Computed properties of Ag2SbGaTe4 (Ama2)

Ag2SbGaTe4 was modelled from Ag2SbGaTe4 (Fmm2) by rearranging the Ag and Sb atoms into a pattern of space group Ama2.

Method
The geometry is from r2SCAN (VASP, 450 eV cutoff) under symmetry constraints. Single-point runs followed with the hybrid HSE06 (VASP). Values from PBEsol (VASP) follow a separate relaxation.

Computing times, on virtual CPUs of a shared Intel Xeon server
Method | k-points | One run
r2SCAN (VASP) | 5×5×4 | 3.6 min on 12 CPUs
PBEsol (VASP) | 5×5×4 | 3.2 min on 6 CPUs
HSE06 (VASP) | 6×6×4 | 2 h on 16 CPUs
One run is the wall time to compute the 16-atom cell from scratch, at fixed geometry with those k-points, plus any analysis of its bands, orbitals and charges, which differs between methods. HSE06 (VASP) takes its exact exchange from every second k-point along each axis.

The cell's proportions changed by 25% as it relaxed. A machine-learned potential finds that this structure, once disturbed, distorts and gains at least 12 meV per atom. Spin-orbit coupling is left out of the properties listed below, though the crystal holds Sb and Te.

Structure
The crystal is orthorhombic (Ama2). Its primitive cell in extended XYZ format, in Å:
16
Lattice="0 -4.5018 -6.4622 0 -4.5018 6.4622 -9.2894 0 0" pbc="T T T"
Ga -4.645 -4.714 -3.178
Ga 0 -4.29 3.284
Ag -6.967 -2.251 0.152
Ag -2.322 -2.251 0.152
Ag -4.645 -4.244 3.395
Ag 0 -4.759 -3.068
Sb -2.322 -6.753 0.076
Sb -6.967 -6.753 0.076
Te -4.645 -6.802 2.056
Te 0 -2.347 1.617
Te -4.645 -2.155 1.617
Te 0 -6.703 2.056
Te -2.201 -4.594 4.782
Te -6.846 -4.41 -1.681
Te -7.088 -4.594 4.782
Te -2.443 -4.41 -1.681

Stability
At 0 K, the machine-learned potential PET-MAD-S 1.6 finds a vibration that is very soft or unstable. In r2SCAN another ordering, of space group Fmm2, lies 28 meV/atom lower.

Properties
Method | Band gap (eV) | Formation energy (eV/atom) | Volume per atom (Å³)
r2SCAN | 0.00 | −0.119 | 33.78
HSE06 | 0.19 | n/a | n/a
PBEsol | 0.00 | −0.032 | 32.58

It has no band gap in r2SCAN.